Relaxed structures: Ir3Rh

Films of Ir3Rh with (100) faces were cut to different thicknesses. Each has the bulk's composition, and bare surfaces. The in-plane lattice was held at the bulk's, and all atoms relaxed.

Ir3Rh (I4/mmm), relaxed in r2SCAN:
{"group": "I4/mmm", "cell": {"a": 3.831, "c": 15.338}, "sites": [["Ir", "4c", 0, 0.5, 0], ["Ir", "4d", 0, 0.5, 0.25], ["Ir", "4e", 0, 0, 0.3741], ["Rh", "4e", 0, 0, 0.1239]]}

Ir3Rh (I4/mmm), relaxed in PBEsol:
{"group": "I4/mmm", "cell": {"a": 3.815, "c": 15.28}, "sites": [["Ir", "4c", 0, 0.5, 0], ["Ir", "4d", 0, 0.5, 0.25], ["Ir", "4e", 0, 0, 0.3741], ["Rh", "4e", 0, 0, 0.124]]}

Ir3Rh (I4/mmm), relaxed in r2SCAN+rVV10:
{"group": "I4/mmm", "cell": {"a": 3.82, "c": 15.293}, "sites": [["Ir", "4c", 0, 0.5, 0], ["Ir", "4d", 0, 0.5, 0.25], ["Ir", "4e", 0, 0, 0.3741], ["Rh", "4e", 0, 0, 0.1239]]}

The (100) surface of Ir3Rh (I4/mmm), 3.8 Å film, relaxed in r2SCAN:
16
Lattice="15.3384 0 0 0 3.831 0 0 0 14.9076" pbc="T T F"
Ir 7.669 0 6.25
Rh 5.685 1.916 6.257
Rh 9.653 1.916 6.257
Ir 3.646 0 6.631
Ir 11.693 0 6.631
Ir 1.86 1.916 6.893
Ir 13.478 1.916 6.893
Ir 0 0 6.976
Ir 7.669 1.916 7.932
Ir 5.809 0 8.015
Ir 9.529 0 8.015
Ir 4.024 1.916 8.276
Ir 11.315 1.916 8.276
Rh 1.984 0 8.65
Rh 13.355 0 8.65
Ir 0 1.916 8.657

The (100) surface of Ir3Rh (I4/mmm), 3.8 Å film, relaxed in PBEsol:
16
Lattice="15.2802 0 0 0 3.8152 0 0 0 14.9076" pbc="T T F"
Ir 7.64 0 6.31
Rh 5.671 1.908 6.323
Rh 9.609 1.908 6.323
Ir 3.667 0 6.621
Ir 11.614 0 6.621
Ir 1.858 1.908 6.835
Ir 13.422 1.908 6.835
Ir 0 0 6.906
Ir 7.64 1.908 8.002
Ir 5.782 0 8.073
Ir 9.498 0 8.073
Ir 3.973 1.908 8.287
Ir 11.307 1.908 8.287
Rh 1.969 0 8.584
Rh 13.311 0 8.584
Ir 0 1.908 8.597

The (100) surface of Ir3Rh (I4/mmm), 3.8 Å film, relaxed in r2SCAN+rVV10:
16
Lattice="15.2933 0 0 0 3.8199 0 0 0 14.9076" pbc="T T F"
Ir 7.647 0 6.265
Rh 5.667 1.91 6.275
Rh 9.627 1.91 6.275
Ir 3.647 0 6.626
Ir 11.646 0 6.626
Ir 1.854 1.91 6.875
Ir 13.439 1.91 6.875
Ir 0 0 6.957
Ir 5.792 0 8.033
Ir 9.501 0 8.033
Ir 7.647 1.91 7.951
Ir 3.999 1.91 8.281
Ir 11.294 1.91 8.281
Rh 1.98 0 8.633
Rh 13.313 0 8.633
Ir 0 1.91 8.643

The (100) surface of Ir3Rh (I4/mmm), 5.7 Å film, relaxed in r2SCAN:
24
Lattice="15.3384 0 0 0 3.831 0 0 0 16.8152" pbc="T T F"
Ir 0 0 6.562
Ir 3.792 0 6.59
Ir 7.669 0 6.619
Ir 11.547 0 6.59
Ir 1.915 1.916 6.577
Rh 5.751 1.916 6.564
Rh 9.588 1.916 6.564
Ir 13.424 1.916 6.577
Rh 1.888 0 8.408
Ir 5.723 0 8.408
Ir 9.615 0 8.408
Rh 13.45 0 8.408
Ir 0 1.916 8.408
Ir 3.831 1.916 8.408
Ir 7.669 1.916 8.408
Ir 11.508 1.916 8.408
Ir 3.792 0 10.225
Ir 7.669 0 10.196
Ir 11.547 0 10.225
Ir 1.915 1.916 10.238
Ir 13.424 1.916 10.238
Ir 0 0 10.253
Rh 5.751 1.916 10.251
Rh 9.588 1.916 10.251

The (100) surface of Ir3Rh (I4/mmm), 5.7 Å film, relaxed in PBEsol:
24
Lattice="15.2802 0 0 0 3.8152 0 0 0 16.8152" pbc="T T F"
Ir 0 0 6.569
Ir 3.782 0 6.594
Ir 7.64 0 6.619
Ir 11.498 0 6.594
Ir 1.906 1.908 6.581
Rh 5.728 1.908 6.573
Rh 9.552 1.908 6.573
Ir 13.374 1.908 6.581
Rh 1.885 0 8.408
Ir 5.706 0 8.408
Ir 9.575 0 8.408
Rh 13.395 0 8.408
Ir 0 1.908 8.408
Ir 3.815 1.908 8.408
Ir 7.64 1.908 8.408
Ir 11.465 1.908 8.408
Ir 0 0 10.247
Ir 3.782 0 10.221
Ir 7.64 0 10.196
Ir 11.498 0 10.221
Ir 1.906 1.908 10.234
Rh 5.728 1.908 10.243
Rh 9.552 1.908 10.243
Ir 13.374 1.908 10.234

The (100) surface of Ir3Rh (I4/mmm), 5.7 Å film, relaxed in r2SCAN+rVV10:
24
Lattice="15.2933 0 0 0 3.8199 0 0 0 16.8152" pbc="T T F"
Ir 0 0 6.564
Ir 3.782 0 6.591
Ir 7.647 0 6.618
Ir 11.511 0 6.591
Ir 1.909 1.91 6.578
Rh 5.734 1.91 6.564
Rh 9.56 1.91 6.564
Ir 13.384 1.91 6.578
Rh 1.884 0 8.408
Ir 5.708 0 8.408
Ir 9.586 0 8.408
Rh 13.41 0 8.408
Ir 0 1.91 8.408
Ir 3.819 1.91 8.408
Ir 7.647 1.91 8.408
Ir 11.474 1.91 8.408
Ir 3.782 0 10.225
Ir 7.647 0 10.197
Ir 11.511 0 10.225
Ir 1.909 1.91 10.238
Ir 13.384 1.91 10.238
Ir 0 0 10.252
Rh 5.734 1.91 10.251
Rh 9.56 1.91 10.251

The (100) surface of Ir3Rh (I4/mmm), 7.6 Å film, relaxed in r2SCAN:
32
Lattice="15.3384 0 0 0 3.831 0 0 0 18.7227" pbc="T T F"
Ir 7.669 0 6.541
Rh 5.717 1.916 6.498
Rh 9.621 1.916 6.498
Ir 0 0 6.62
Ir 3.748 0 6.582
Ir 11.591 0 6.582
Ir 1.886 1.916 6.607
Ir 13.452 1.916 6.607
Ir 5.721 0 8.319
Ir 9.617 0 8.319
Ir 7.669 1.916 8.296
Ir 3.821 1.916 8.381
Ir 11.518 1.916 8.381
Rh 1.883 0 8.462
Rh 13.456 0 8.462
Ir 0 1.916 8.458
Ir 3.848 0 10.342
Ir 7.669 0 10.265
Ir 11.49 0 10.342
Rh 5.786 1.916 10.261
Rh 9.552 1.916 10.261
Ir 0 0 10.427
Ir 1.948 1.916 10.404
Ir 13.39 1.916 10.404
Ir 5.783 0 12.116
Ir 9.555 0 12.116
Ir 3.922 1.916 12.141
Ir 7.669 1.916 12.102
Ir 11.417 1.916 12.141
Rh 1.952 0 12.224
Rh 13.386 0 12.224
Ir 0 1.916 12.182

The (100) surface of Ir3Rh (I4/mmm), 7.6 Å film, relaxed in PBEsol:
32
Lattice="15.2802 0 0 0 3.8152 0 0 0 18.7227" pbc="T T F"
Rh 5.7 1.908 6.519
Rh 9.58 1.908 6.519
Ir 0 0 6.619
Ir 3.745 0 6.589
Ir 7.64 0 6.556
Ir 11.535 0 6.589
Ir 1.882 1.908 6.609
Ir 13.398 1.908 6.609
Ir 5.704 0 8.336
Ir 9.576 0 8.336
Ir 7.64 1.908 8.316
Ir 3.81 1.908 8.386
Ir 11.471 1.908 8.386
Rh 1.881 0 8.453
Rh 13.399 0 8.453
Ir 0 1.908 8.451
Ir 3.83 0 10.337
Ir 7.64 0 10.271
Ir 11.45 0 10.337
Rh 5.759 1.908 10.27
Rh 9.521 1.908 10.27
Ir 0 0 10.407
Ir 1.936 1.908 10.387
Ir 13.344 1.908 10.387
Ir 5.758 0 12.114
Ir 9.522 0 12.114
Ir 3.895 1.908 12.134
Ir 7.64 1.908 12.104
Ir 11.385 1.908 12.134
Rh 1.94 0 12.204
Rh 13.34 0 12.204
Ir 0 1.908 12.167

The (100) surface of Ir3Rh (I4/mmm), 7.6 Å film, relaxed in r2SCAN+rVV10:
32
Lattice="15.2933 0 0 0 3.8199 0 0 0 18.7227" pbc="T T F"
Ir 7.647 0 6.544
Rh 5.701 1.91 6.504
Rh 9.592 1.91 6.504
Ir 0 0 6.621
Ir 3.74 0 6.584
Ir 11.554 0 6.584
Ir 1.881 1.91 6.608
Ir 13.412 1.91 6.608
Ir 5.706 0 8.325
Ir 9.587 0 8.325
Ir 7.647 1.91 8.303
Ir 3.808 1.91 8.384
Ir 11.485 1.91 8.384
Rh 1.879 0 8.461
Rh 13.414 0 8.461
Ir 0 1.91 8.459
Ir 3.838 0 10.338
Ir 7.647 0 10.263
Ir 11.455 0 10.338
Rh 5.767 1.91 10.261
Rh 9.526 1.91 10.261
Ir 0 0 10.42
Ir 1.941 1.91 10.398
Ir 13.352 1.91 10.398
Ir 5.766 0 12.115
Ir 9.528 0 12.115
Ir 3.907 1.91 12.139
Ir 7.647 1.91 12.102
Ir 11.386 1.91 12.139
Rh 1.945 0 12.219
Rh 13.348 0 12.219
Ir 0 1.91 12.178

The (100) surface of Ir3Rh (I4/mmm), 9.5 Å film, relaxed in r2SCAN:
40
Lattice="15.3384 0 0 0 3.831 0 0 0 20.6303" pbc="T T F"
Rh 5.751 1.916 6.546
Rh 9.587 1.916 6.546
Ir 0 0 6.569
Ir 3.797 0 6.579
Ir 7.669 0 6.59
Ir 11.541 0 6.579
Ir 1.917 1.916 6.576
Ir 13.422 1.916 6.576
Rh 1.901 0 8.396
Ir 5.739 0 8.365
Ir 9.6 0 8.365
Rh 13.437 0 8.396
Ir 0 1.916 8.378
Ir 3.835 1.916 8.372
Ir 7.669 1.916 8.364
Ir 11.504 1.916 8.372
Ir 0 0 10.315
Ir 3.842 0 10.315
Ir 7.669 0 10.315
Ir 11.497 0 10.315
Ir 1.931 1.916 10.315
Rh 5.767 1.916 10.315
Rh 9.571 1.916 10.315
Ir 13.407 1.916 10.315
Rh 1.901 0 12.234
Rh 13.437 0 12.234
Ir 5.739 0 12.265
Ir 9.6 0 12.265
Ir 0 1.916 12.252
Ir 3.835 1.916 12.258
Ir 7.669 1.916 12.266
Ir 11.504 1.916 12.258
Ir 7.669 0 14.04
Ir 0 0 14.061
Ir 3.797 0 14.051
Ir 11.541 0 14.051
Ir 1.917 1.916 14.054
Rh 5.751 1.916 14.085
Rh 9.587 1.916 14.085
Ir 13.422 1.916 14.054

The (100) surface of Ir3Rh (I4/mmm), 9.5 Å film, relaxed in PBEsol:
40
Lattice="15.2802 0 0 0 3.8152 0 0 0 20.6303" pbc="T T F"
Ir 0 0 6.581
Ir 3.785 0 6.591
Ir 7.64 0 6.602
Ir 11.495 0 6.591
Ir 1.909 1.908 6.586
Rh 5.729 1.908 6.561
Rh 9.551 1.908 6.561
Ir 13.372 1.908 6.586
Rh 1.895 0 8.402
Ir 5.718 0 8.376
Ir 9.562 0 8.376
Rh 13.385 0 8.402
Ir 0 1.908 8.387
Ir 3.82 1.908 8.381
Ir 7.64 1.908 8.374
Ir 11.46 1.908 8.381
Ir 0 0 10.315
Ir 3.826 0 10.315
Ir 7.64 0 10.315
Ir 11.454 0 10.315
Ir 1.924 1.908 10.315
Rh 5.744 1.908 10.315
Rh 9.536 1.908 10.315
Ir 13.357 1.908 10.315
Rh 1.895 0 12.228
Rh 13.385 0 12.228
Ir 0 1.908 12.243
Ir 3.82 1.908 12.249
Ir 11.46 1.908 12.249
Ir 5.718 0 12.255
Ir 9.562 0 12.255
Ir 7.64 1.908 12.256
Ir 0 0 14.049
Ir 3.785 0 14.039
Ir 7.64 0 14.028
Ir 11.495 0 14.039
Ir 1.909 1.908 14.044
Ir 13.372 1.908 14.044
Rh 5.729 1.908 14.069
Rh 9.551 1.908 14.069

The (100) surface of Ir3Rh (I4/mmm), 9.5 Å film, relaxed in r2SCAN+rVV10:
40
Lattice="15.2933 0 0 0 3.8199 0 0 0 20.6303" pbc="T T F"
Ir 0 0 6.574
Ir 3.787 0 6.584
Ir 7.647 0 6.596
Ir 11.506 0 6.584
Ir 1.911 1.91 6.581
Rh 5.734 1.91 6.552
Rh 9.559 1.91 6.552
Ir 13.382 1.91 6.581
Rh 1.896 0 8.401
Ir 5.722 0 8.372
Ir 9.571 0 8.372
Rh 13.397 0 8.401
Ir 0 1.91 8.384
Ir 3.823 1.91 8.378
Ir 7.647 1.91 8.37
Ir 11.47 1.91 8.378
Ir 0 0 10.315
Ir 3.831 0 10.315
Ir 7.647 0 10.315
Ir 11.463 0 10.315
Ir 1.925 1.91 10.315
Rh 5.75 1.91 10.315
Rh 9.543 1.91 10.315
Ir 13.368 1.91 10.315
Rh 1.896 0 12.229
Rh 13.397 0 12.229
Ir 0 1.91 12.246
Ir 5.722 0 12.259
Ir 9.571 0 12.259
Ir 3.823 1.91 12.252
Ir 7.647 1.91 12.26
Ir 11.47 1.91 12.252
Ir 3.787 0 14.046
Ir 7.647 0 14.035
Ir 11.506 0 14.046
Ir 1.911 1.91 14.049
Ir 13.382 1.91 14.049
Ir 0 0 14.056
Rh 5.734 1.91 14.079
Rh 9.559 1.91 14.079
